Relaxed structures: BN

Biaxial strain was applied to BN in the (111) plane. Positive strain is tensile. The atoms and the rest of the lattice relaxed, so that the only stress is the imposed one.

BN (F-43m), -1.5% biaxial strain in the (111) plane, relaxed in PBEsol (Quantum ESPRESSO):
{"group": "R3m", "cell": {"a": 2.513, "c": 6.264}, "sites": [["B", "3a", 0, 0, 0.0002], ["N", "3a", 0, 0, 0.2498]]}

BN (F-43m), +1.5% biaxial strain in the (111) plane, relaxed in PBEsol (Quantum ESPRESSO):
{"group": "R3m", "cell": {"a": 2.589, "c": 6.233}, "sites": [["B", "3a", 0, 0, 0.9999], ["N", "3a", 0, 0, 0.2501]]}

BN (F-43m), +3% biaxial strain in the (111) plane, relaxed in PBEsol (Quantum ESPRESSO):
{"group": "R3m", "cell": {"a": 2.627, "c": 6.218}, "sites": [["B", "3a", 0, 0, 0.9998], ["N", "3a", 0, 0, 0.2502]]}

BN (F-43m), +3% biaxial strain in the (111) plane, other dimensions held, relaxed in PBEsol (Quantum ESPRESSO):
{"group": "R3m", "cell": {"a": 2.627, "c": 6.248}, "sites": [["B", "3a", 0, 0, 0.9999], ["N", "3a", 0, 0, 0.2501]]}
